Relaxed structures: FePd3

In FePd3, every Fe atom was replaced by Mg or Ti. Each began in the structure of FePd3, and the atoms and the lattice relaxed within its symmetry.

MgPd3 (Pm-3m), relaxed in r2SCAN+rVV10 (VASP):
{"group": "Pm-3m", "cell": {"a": 3.919}, "sites": [["Mg", "1a", 0, 0, 0], ["Pd", "3c", 0, 0.5, 0.5]]}

TiPd3 (Pm-3m), held on the lattice of FePd3, relaxed in PBE (VASP):
{"group": "Pm-3m", "cell": {"a": 3.888}, "sites": [["Pd", "3c", 0, 0.5, 0.5], ["Ti", "1a", 0, 0, 0]]}

TiPd3 (Pm-3m), held on the lattice of FePd3, relaxed in PBEsol (GPAW):
{"group": "Pm-3m", "cell": {"a": 3.832}, "sites": [["Pd", "3c", 0, 0.5, 0.5], ["Ti", "1a", 0, 0, 0]]}

TiPd3 (Pm-3m), held on the lattice of FePd3, relaxed in r2SCAN+rVV10 (VASP):
{"group": "Pm-3m", "cell": {"a": 3.849}, "sites": [["Pd", "3c", 0, 0.5, 0.5], ["Ti", "1a", 0, 0, 0]]}
